Relaxed structures: AlCl3

The amount of Ge in a sheet of AlCl3 was varied, by putting it in place of one Al atom in cells of 32 and 16 atoms. In each cell the atoms and the in-plane lattice relaxed.

A sheet of AlCl3, relaxed in LAK (VASP):
8
Lattice="5.9527 -0.0017 0 -2.9749 5.1561 0 0 0 15.6804" pbc="T T F"
Cl 2.557 0.725 6.515
Cl -0.649 2.578 6.515
Cl 2.559 4.429 6.515
Al 4.465 0.858 7.84
Al -1.487 4.296 7.84
Cl 0.419 0.726 9.165
Cl 3.627 2.577 9.165
Cl 0.42 4.429 9.165

A sheet of AlCl3, relaxed in BLYP (SIESTA):
8
Lattice="6.1704 -0.0018 0 -3.0837 5.3446 0 0 0 15.6804" pbc="T T F"
Cl 2.666 0.725 6.471
Cl -0.704 2.672 6.471
Cl 2.667 4.617 6.471
Al 4.628 0.889 7.84
Al -1.541 4.454 7.84
Cl 0.419 0.726 9.209
Cl 3.79 2.671 9.209
Cl 0.42 4.618 9.209

Ge substituting for Al in a sheet of AlCl3, 12.5% Ge, spin-polarized, relaxed in PBE (Quantum ESPRESSO):
32
Lattice="12.1569 -0.0035 0 -6.0755 10.5299 0 0 0 15.6804" pbc="T T F"
Cl 2.51 0.663 6.444
Cl 5.399 2.758 6.444
Cl -0.307 9.738 6.444
Cl 8.721 0.708 6.509
Cl -0.698 2.633 6.503
Cl 2.624 4.565 6.509
Cl 8.71 4.55 6.503
Cl -0.41 5.974 6.503
Cl 5.668 6.015 6.503
Cl -3.743 7.886 6.509
Cl 2.38 7.876 6.503
Cl 5.635 9.793 6.503
Ge 4.559 0.876 7.84
Al 10.638 0.877 7.84
Al -1.518 4.387 7.84
Al 4.56 4.439 7.84
Al 1.519 6.14 7.84
Al 7.602 6.138 7.84
Al -4.602 9.626 7.84
Al 1.568 9.624 7.84
Cl 0.397 0.71 9.171
Cl 6.608 0.661 9.236
Cl 9.817 2.63 9.177
Cl 3.72 2.758 9.236
Cl 0.411 4.553 9.177
Cl 6.496 4.564 9.171
Cl -2.626 5.975 9.177
Cl 3.453 6.016 9.177
Cl 0.709 7.885 9.171
Cl 6.742 7.875 9.177
Cl -2.727 9.739 9.236
Cl 3.488 9.794 9.177

Ge substituting for Al in a sheet of AlCl3, 12.5% Ge, spin-polarized, relaxed in BLYP (SIESTA):
32
Lattice="12.4591 -0.0036 0 -6.2265 10.7916 0 0 0 15.6804" pbc="T T F"
Cl 2.558 0.664 6.405
Cl 5.527 2.847 6.405
Cl -0.294 9.975 6.405
Cl 8.946 0.717 6.48
Cl -0.724 2.699 6.473
Cl 2.692 4.69 6.48
Cl 8.93 4.67 6.473
Cl -0.416 6.116 6.473
Cl 5.813 6.163 6.473
Cl -3.848 8.079 6.48
Cl 2.435 8.069 6.473
Cl 5.775 10.041 6.473
Ge 4.672 0.898 7.84
Al 10.902 0.901 7.84
Al -1.556 4.496 7.84
Al 4.673 4.558 7.84
Al 1.555 6.291 7.84
Al 7.793 6.289 7.84
Al -4.725 9.86 7.84
Al 1.615 9.858 7.84
Cl 0.398 0.719 9.2
Cl 10.07 2.696 9.207
Cl 0.417 4.673 9.207
Cl 6.655 4.688 9.2
Cl -2.695 6.116 9.207
Cl 3.535 6.164 9.207
Cl 0.737 8.077 9.2
Cl 6.913 8.068 9.207
Cl 3.575 10.042 9.207
Cl 6.787 0.662 9.275
Cl 3.819 2.847 9.275
Cl -2.815 9.976 9.275

Ge substituting for Al in a sheet of AlCl3, 25% Ge, spin-polarized, relaxed in PBE (Quantum ESPRESSO):
16
Lattice="-9.2094 5.3206 0 -3.0597 -5.296 0 0 0 15.6804" pbc="T T F"
Cl -6.433 -0.779 6.449
Cl -3.74 -2.662 6.506
Cl -0.447 -0.71 6.507
Cl -9.734 0.736 6.458
Cl -3.458 0.71 6.51
Cl -6.851 2.788 6.45
Al -4.551 -0.903 7.84
Ge -7.663 0.896 7.84
Al -1.535 0.887 7.84
Al -7.727 4.464 7.84
Cl -2.667 -4.554 9.173
Cl -5.402 -2.655 9.17
Cl -8.897 -0.753 9.23
Cl -2.622 -0.726 9.174
Cl -5.598 0.666 9.232
Cl -8.56 2.769 9.222

Ge substituting for Al in a sheet of AlCl3, 25% Ge, spin-polarized, relaxed in LAK (VASP):
16
Lattice="-9.0971 5.2557 0 -3.02 -5.2273 0 0 0 15.6804" pbc="T T F"
Cl -3.667 -2.628 6.522
Cl -6.364 -0.793 6.46
Cl -0.451 -0.721 6.52
Cl -3.426 0.721 6.523
Cl -9.628 0.762 6.475
Cl -6.739 2.76 6.462
Al -4.493 -0.89 7.84
Ge -7.571 0.888 7.84
Al -1.516 0.876 7.84
Al -7.635 4.411 7.84
Cl -2.62 -4.477 9.161
Cl -5.356 -2.619 9.157
Cl -8.777 -0.768 9.218
Cl -2.575 -0.738 9.158
Cl -5.512 0.682 9.22
Cl -8.489 2.733 9.206

Ge substituting for Al in a sheet of AlCl3, 25% Ge, spin-polarized, relaxed in BLYP (SIESTA):
16
Lattice="-9.4649 5.4682 0 -3.1389 -5.4331 0 0 0 15.6804" pbc="T T F"
Cl -6.582 -0.8 6.409
Cl -10.016 0.757 6.421
Cl -7.055 2.887 6.41
Cl -3.843 -2.731 6.477
Cl -0.461 -0.718 6.478
Cl -3.541 0.721 6.481
Al -4.663 -0.929 7.84
Ge -7.869 0.923 7.84
Al -1.578 0.912 7.84
Al -7.953 4.595 7.84
Cl -2.747 -4.675 9.203
Cl -5.532 -2.726 9.199
Cl -2.692 -0.74 9.204
Cl -9.164 -0.763 9.27
Cl -5.733 0.668 9.271
Cl -8.798 2.866 9.26
